Relaxed structures: Ti2Mo3Si4

In Ti2Mo3Si4, one Si atom in 16 (next to 4 Mo, 1 Si and 4 Ti) was replaced by Al, Ge or Sb. All runs used one cell of 36 atoms, in which the atoms and the lattice relaxed.

Ti2Mo3Si4 (P21/c), relaxed in PBEsol:
{"group": "P2_1/c", "cell": {"a": 6.532, "b": 6.605, "c": 6.392, "beta": 109.26}, "sites": [["Mo", "2a", 0, 0, 0], ["Mo", "4e", 0.2557, 0.6689, 0.2521], ["Si", "4e", 0.0107, 0.1327, 0.6329], ["Si", "4e", 0.4191, 0.5357, 0.6463], ["Ti", "4e", 0.3099, 0.1679, 0.4386]]}

Ti2Mo3Si4 (P21/c), relaxed in HSE03:
{"group": "P2_1/c", "cell": {"a": 6.534, "b": 6.611, "c": 6.392, "beta": 109.04}, "sites": [["Mo", "2a", 0, 0, 0], ["Mo", "4e", 0.257, 0.6661, 0.2514], ["Si", "4e", 0.0076, 0.1328, 0.6323], ["Si", "4e", 0.4188, 0.538, 0.6459], ["Ti", "4e", 0.3083, 0.1675, 0.4366]]}

Ti2Mo3Si4 (P21/c), relaxed in HSE06:
{"group": "P2_1/c", "cell": {"a": 6.529, "b": 6.607, "c": 6.384, "beta": 108.98}, "sites": [["Mo", "2a", 0, 0, 0], ["Mo", "4e", 0.2572, 0.6655, 0.2512], ["Si", "4e", 0.0071, 0.133, 0.6322], ["Si", "4e", 0.4188, 0.5384, 0.6459], ["Ti", "4e", 0.3079, 0.1674, 0.4362]]}

Al substituting for Si (next to 4 Mo, 1 Si and 4 Ti) in Ti2Mo3Si4 (P21/c), 1 in 16, relaxed in r2SCAN:
36
Lattice="4.4637 -0.0047 6.0751 -2.1228 6.6335 6.0728 -2.1141 -6.6341 6.0766" pbc="T T T"
Si -1.272 0.892 3.833
Mo 0.09 -1.117 4.561
Si 1.998 0.252 5.178
Ti 0.01 2.168 5.739
Ti 2.304 -2.196 6.458
Si -2.332 -4.186 6.881
Si -2.359 2.443 6.875
Si 0.343 -0.248 6.953
Mo -0.965 -2.198 7.56
Mo 2.257 1.115 7.576
Mo -0.978 4.427 7.611
Si 0.951 -3.559 8.232
Si 0.938 3.066 8.229
Si 3.634 -0.872 8.308
Ti -1.003 -5.542 8.718
Ti -1.007 1.12 8.726
Mo 3.408 -3.317 9.108
Mo 3.355 3.332 9.09
Ti 1.283 -1.088 9.479
Ti 1.241 5.512 9.495
Si -3.383 0.878 9.901
Al -0.722 -3.075 10.026
Si -0.73 3.557 10
Mo 1.251 -4.485 10.609
Mo 1.178 2.184 10.617
Mo -2.082 -1.085 10.672
Si 2.552 -2.45 11.334
Si -0.112 0.213 11.261
Si 2.56 4.17 11.347
Ti -2.065 2.209 11.776
Mo 2.344 -0.003 12.144
Mo 2.338 6.626 12.146
Ti 0.202 -2.19 12.584
Si -1.777 -0.252 13.042
Mo 0.139 1.107 13.652
Si 1.532 -0.878 14.396

Al substituting for Si (next to 4 Mo, 1 Si and 4 Ti) in Ti2Mo3Si4 (P21/c), 1 in 16, relaxed in PBEsol:
36
Lattice="4.4364 -0.0047 6.036 -2.1234 6.6063 6.0436 -2.1136 -6.606 6.0467" pbc="T T T"
Si -1.259 0.895 3.82
Mo 0.077 -1.119 4.539
Si 1.985 0.244 5.142
Ti 0.007 2.164 5.72
Ti 2.277 -2.189 6.409
Si -2.348 2.428 6.849
Si -2.32 -4.175 6.853
Si 0.327 -0.241 6.921
Mo -0.978 -2.183 7.525
Mo 2.239 1.116 7.53
Mo -0.989 4.415 7.573
Si 0.938 -3.537 8.182
Si 0.924 3.06 8.178
Si 3.596 -0.873 8.25
Ti -1.005 -5.524 8.68
Ti -1.006 1.114 8.692
Mo 3.329 3.319 9.038
Mo 3.38 -3.303 9.054
Ti 1.259 -1.076 9.41
Ti 1.214 5.492 9.431
Si -3.368 0.881 9.859
Al -0.733 -3.069 9.981
Si -0.745 3.537 9.954
Mo 1.236 -4.473 10.547
Mo -2.091 -1.09 10.62
Mo 1.162 2.168 10.555
Si -0.124 0.204 11.194
Si 2.51 -2.434 11.263
Si 2.519 4.158 11.277
Ti -2.067 2.201 11.725
Mo 2.317 -0.002 12.075
Mo 2.31 6.598 12.075
Ti 0.178 -2.18 12.512
Si -1.792 -0.245 12.98
Mo 0.121 1.11 13.576
Si 1.495 -0.874 14.311

Al substituting for Si (next to 4 Mo, 1 Si and 4 Ti) in Ti2Mo3Si4 (P21/c), 1 in 16, relaxed in HSE06:
36
Lattice="4.4513 -0.0045 6.054 -2.1016 6.6084 6.0405 -2.0956 -6.6115 6.0461" pbc="T T T"
Si -1.269 0.9 3.814
Mo 0.105 -1.093 4.534
Si 2.002 0.262 5.153
Ti 0.021 2.158 5.713
Ti 2.304 -2.193 6.437
Si -2.319 -4.18 6.846
Si -2.346 2.424 6.84
Si 0.35 -0.261 6.925
Mo -0.94 -2.21 7.512
Mo 2.254 1.094 7.545
Mo -0.956 4.393 7.573
Si 0.962 -3.557 8.194
Si 0.95 3.041 8.191
Si 3.639 -0.876 8.275
Ti -0.981 -5.529 8.677
Ti -0.988 1.107 8.683
Mo 3.346 3.327 9.045
Mo 3.402 -3.304 9.068
Ti 1.296 -1.08 9.443
Ti 1.254 5.494 9.456
Si -3.362 0.882 9.851
Al -0.713 -3.054 9.979
Si -0.716 3.555 9.959
Mo 1.252 -4.452 10.561
Mo -2.052 -1.063 10.618
Mo 1.179 2.19 10.575
Si -0.09 0.22 11.206
Si 2.568 -2.434 11.282
Si 2.577 4.158 11.295
Ti -2.034 2.207 11.721
Mo 2.35 -0.003 12.091
Mo 2.345 6.598 12.093
Ti 0.222 -2.193 12.534
Si -1.751 -0.268 12.984
Mo 0.152 1.086 13.592
Si 1.559 -0.883 14.329

Ge substituting for Si (next to 4 Mo, 1 Si and 4 Ti) in Ti2Mo3Si4 (P21/c), 1 in 16, relaxed in r2SCAN:
36
Lattice="4.4602 -0.0014 6.0731 -2.1194 6.6442 6.073 -2.1096 -6.6372 6.0688" pbc="T T T"
Si -1.282 0.885 3.831
Mo 0.096 -1.109 4.56
Si 2.012 0.243 5.187
Ti 0.01 2.169 5.719
Mo -2.114 0.003 6.068
Mo 4.456 -0.003 6.071
Ti 2.312 -2.191 6.45
Si -2.334 -4.192 6.871
Si -2.352 2.451 6.873
Si 0.336 -0.247 6.955
Mo -0.954 -2.205 7.58
Mo 2.247 1.115 7.58
Mo -0.973 4.436 7.608
Si 0.972 -3.564 8.203
Si 0.939 3.073 8.222
Si 3.63 -0.87 8.307
Ti -1.004 -5.538 8.708
Ti -1.008 1.125 8.725
Mo 3.401 -3.313 9.103
Mo 3.371 3.333 9.095
Ti 1.263 -1.095 9.484
Ti 1.241 5.523 9.485
Si -3.386 0.886 9.895
Ge -0.737 -3.081 10.035
Si -0.728 3.57 9.995
Mo 1.239 -4.461 10.606
Mo -2.048 -1.069 10.646
Mo 1.186 2.207 10.613
Si 2.571 -2.443 11.338
Si -0.102 0.242 11.262
Si 2.564 4.194 11.342
Ti -2.068 2.211 11.762
Ti 0.21 -2.192 12.563
Si -1.778 -0.244 13.027
Mo 0.138 1.11 13.647
Si 1.526 -0.868 14.382

Ge substituting for Si (next to 4 Mo, 1 Si and 4 Ti) in Ti2Mo3Si4 (P21/c), 1 in 16, relaxed in PBEsol:
36
Lattice="4.4331 -0.0021 6.0343 -2.1188 6.6153 6.0425 -2.1086 -6.6091 6.0394" pbc="T T T"
Si -1.27 0.885 3.819
Mo 0.084 -1.111 4.538
Si 1.999 0.235 5.149
Ti 0.012 2.165 5.7
Mo -2.113 0.003 6.039
Mo 4.429 -0.003 6.031
Ti 2.285 -2.185 6.4
Si -2.321 -4.181 6.843
Si -2.339 2.434 6.845
Si 0.321 -0.239 6.923
Mo -0.966 -2.19 7.545
Mo 2.231 1.116 7.533
Mo -0.983 4.423 7.57
Si 0.96 -3.542 8.152
Si 0.928 3.066 8.17
Si 3.591 -0.872 8.251
Ti -1.006 -5.515 8.677
Ti -1.008 1.118 8.691
Mo 3.346 3.316 9.043
Mo 3.375 -3.299 9.05
Ti 1.238 -1.09 9.418
Ti 1.216 5.501 9.421
Si -3.372 0.887 9.852
Si -0.741 3.548 9.948
Ge -0.749 -3.075 9.986
Mo 1.223 -4.448 10.545
Mo -2.057 -1.074 10.594
Mo 1.171 2.19 10.552
Si -0.113 0.232 11.195
Si 2.531 -2.428 11.268
Si 2.526 4.181 11.272
Ti -2.068 2.202 11.712
Ti 0.182 -2.187 12.481
Si -1.792 -0.236 12.966
Mo 0.123 1.111 13.571
Si 1.488 -0.871 14.296

Ge substituting for Si (next to 4 Mo, 1 Si and 4 Ti) in Ti2Mo3Si4 (P21/c), 1 in 16, relaxed in HSE06:
36
Lattice="4.4471 -0.0011 6.0509 -2.1004 6.6201 6.0418 -2.0906 -6.6124 6.0369" pbc="T T T"
Si -1.28 0.893 3.814
Mo 0.109 -1.085 4.534
Si 2.014 0.255 5.161
Ti 0.021 2.168 5.688
Mo 4.442 -0.006 6.048
Ti 2.311 -2.186 6.429
Si -2.322 -4.184 6.836
Si -2.341 2.433 6.84
Si 0.341 -0.256 6.926
Mo -0.93 -2.214 7.534
Mo 2.241 1.096 7.551
Mo -0.952 4.402 7.571
Si 0.983 -3.563 8.16
Si 0.949 3.048 8.183
Si 3.632 -0.872 8.273
Ti -0.984 -5.525 8.664
Ti -0.989 1.112 8.682
Mo 3.395 -3.298 9.063
Mo 3.363 3.326 9.053
Ti 1.269 -1.085 9.446
Ti 1.248 5.508 9.446
Si -3.364 0.891 9.845
Ge -0.724 -3.056 9.985
Si -0.715 3.571 9.953
Mo 1.243 -4.428 10.558
Mo -2.017 -1.048 10.59
Mo 1.185 2.215 10.571
Si -0.081 0.252 11.206
Si 2.585 -2.426 11.285
Si 2.577 4.186 11.291
Ti -2.039 2.212 11.703
Mo 2.351 0.002 12.086
Ti 0.228 -2.193 12.51
Si -1.754 -0.257 12.967
Mo 0.15 1.089 13.588
Si 1.55 -0.872 14.314

Sb substituting for Si (next to 4 Mo, 1 Si and 4 Ti) in Ti2Mo3Si4 (P21/c), 1 in 16, relaxed in r2SCAN:
36
Lattice="4.4777 -0.0027 6.0815 -2.1631 6.6795 6.1062 -2.1351 -6.6569 6.0914" pbc="T T T"
Si -1.323 0.902 3.838
Mo 0.085 -1.097 4.56
Si 2.01 0.24 5.192
Ti -0.108 2.089 5.827
Mo 4.472 0 6.079
Ti 2.335 -2.169 6.444
Si -2.376 -4.192 6.898
Si -2.425 2.48 6.911
Si 0.328 -0.26 6.984
Mo -0.946 -2.23 7.543
Mo 2.238 1.122 7.588
Mo -1.03 4.468 7.663
Si 1.015 -3.584 8.166
Si 0.897 3.084 8.246
Si 3.634 -0.861 8.321
Si -2.931 -0.856 8.365
Ti -1.047 -5.611 8.702
Ti -1.034 1.157 8.753
Mo 3.413 -3.307 9.115
Mo 3.304 3.378 9.097
Ti 1.303 -1.061 9.511
Ti 1.223 5.557 9.51
Si -3.416 0.925 9.909
Si -0.771 3.601 10.045
Sb -0.795 -3.079 10.129
Mo 1.292 -4.536 10.61
Mo 1.141 2.215 10.653
Mo -2.179 -0.97 10.751
Si 2.569 -2.457 11.348
Si -0.142 0.245 11.305
Si 2.534 4.203 11.381
Ti -2.123 2.242 11.815
Mo 2.325 -0.004 12.174
Ti 0.234 -2.165 12.679
Si -1.818 -0.24 13.107
Mo 0.117 1.103 13.69

Sb substituting for Si (next to 4 Mo, 1 Si and 4 Ti) in Ti2Mo3Si4 (P21/c), 1 in 16, relaxed in PBEsol:
36
Lattice="4.4504 -0.0041 6.0403 -2.1659 6.6458 6.0751 -2.1347 -6.6227 6.0609" pbc="T T T"
Mo -1.063 -3.286 3.02
Si -1.313 0.902 3.826
Mo 0.071 -1.1 4.539
Si 1.996 0.235 5.151
Ti -0.114 2.094 5.808
Ti 2.306 -2.163 6.389
Si -2.367 -4.179 6.869
Si 0.307 -0.251 6.949
Si -2.418 2.462 6.884
Mo -0.964 -2.212 7.515
Mo 2.216 1.122 7.539
Mo -1.041 4.45 7.622
Si 1.001 -3.557 8.113
Si 0.883 3.075 8.193
Si -2.944 -0.858 8.317
Si 3.597 -0.861 8.258
Ti -1.051 -5.581 8.671
Ti -1.033 1.149 8.719
Mo 3.282 3.35 9.047
Ti 1.275 -1.052 9.436
Ti 1.197 5.534 9.444
Si -3.399 0.925 9.864
Si -0.787 3.577 9.996
Sb -0.802 -3.075 10.082
Mo 1.282 -4.52 10.541
Mo 1.124 2.199 10.589
Mo -2.184 -0.981 10.694
Si -0.154 0.233 11.234
Si 2.526 -2.438 11.277
Si 2.494 4.188 11.306
Ti -2.127 2.23 11.762
Mo 2.31 -6.623 12.094
Mo 2.297 -0.002 12.102
Ti 0.199 -2.159 12.595
Si -1.838 -0.23 13.041
Mo 0.097 1.101 13.611

Sb substituting for Si (next to 4 Mo, 1 Si and 4 Ti) in Ti2Mo3Si4 (P21/c), 1 in 16, relaxed in HSE03:
36
Lattice="4.4603 0.0019 6.0651 -2.1443 6.6568 6.0872 -2.125 -6.6335 6.0686" pbc="T T T"
Si -1.328 0.913 3.825
Mo 0.091 -1.072 4.538
Si 2.008 0.251 5.169
Ti -0.089 2.087 5.803
Mo 4.452 -0.001 6.064
Ti 2.329 -2.157 6.428
Si -2.369 -4.179 6.872
Si -2.408 2.463 6.892
Si 0.333 -0.265 6.966
Mo -0.915 -2.246 7.483
Mo 2.233 1.117 7.558
Mo -1.017 4.443 7.645
Si 1.025 -3.581 8.136
Si 0.901 3.064 8.226
Si -2.89 -0.861 8.336
Si 3.622 -0.856 8.298
Ti -1.038 -5.593 8.677
Ti -1.016 1.138 8.725
Mo 3.4 -3.29 9.084
Mo 3.287 3.389 9.061
Ti 1.294 -1.051 9.491
Ti 1.227 5.542 9.485
Si -3.402 0.931 9.878
Si -0.767 3.599 10.022
Sb -0.797 -3.041 10.073
Mo 1.275 -4.499 10.574
Mo 1.132 2.219 10.631
Mo -2.17 -0.948 10.73
Si 2.567 -2.437 11.299
Si -0.132 0.251 11.273
Si 2.535 4.191 11.346
Ti -2.101 2.245 11.782
Mo 2.327 0 12.138
Ti 0.246 -2.17 12.647
Si -1.801 -0.248 13.079
Mo 0.127 1.087 13.651

Sb substituting for Si (next to 4 Mo, 1 Si and 4 Ti) in Ti2Mo3Si4 (P21/c), 1 in 16, relaxed in HSE06:
36
Lattice="4.46 0.0038 6.0712 -2.1352 6.6565 6.0887 -2.1159 -6.6293 6.066" pbc="T T T"
Si -1.327 0.919 3.823
Mo 0.096 -1.063 4.533
Si 2.012 0.254 5.172
Ti -0.075 2.084 5.801
Mo -2.122 0 6.074
Mo 4.45 -0.004 6.072
Ti 2.339 -2.151 6.433
Si -2.364 -4.177 6.866
Si -2.398 2.461 6.891
Si 0.34 -0.269 6.97
Mo -0.896 -2.262 7.462
Mo 2.234 1.12 7.562
Mo -1.012 4.44 7.651
Si 1.036 -3.582 8.137
Si 0.908 3.065 8.233
Si -2.865 -0.861 8.337
Si 3.621 -0.851 8.306
Ti -1.022 -5.584 8.678
Ti -1.005 1.136 8.723
Mo 3.402 -3.285 9.085
Ti 1.293 -1.049 9.506
Ti 1.238 5.54 9.496
Si -3.392 0.936 9.877
Si -0.759 3.602 10.027
Sb -0.79 -3.023 10.061
Mo 1.276 -4.486 10.574
Mo 1.136 2.225 10.638
Mo -2.16 -0.935 10.739
Si 2.574 -2.431 11.297
Si -0.122 0.258 11.283
Si 2.547 4.188 11.355
Ti -2.09 2.248 11.787
Ti 0.266 -2.166 12.654
Si -1.785 -0.25 13.087
Mo 0.141 1.085 13.659
Mo 1.172 -3.229 15.129
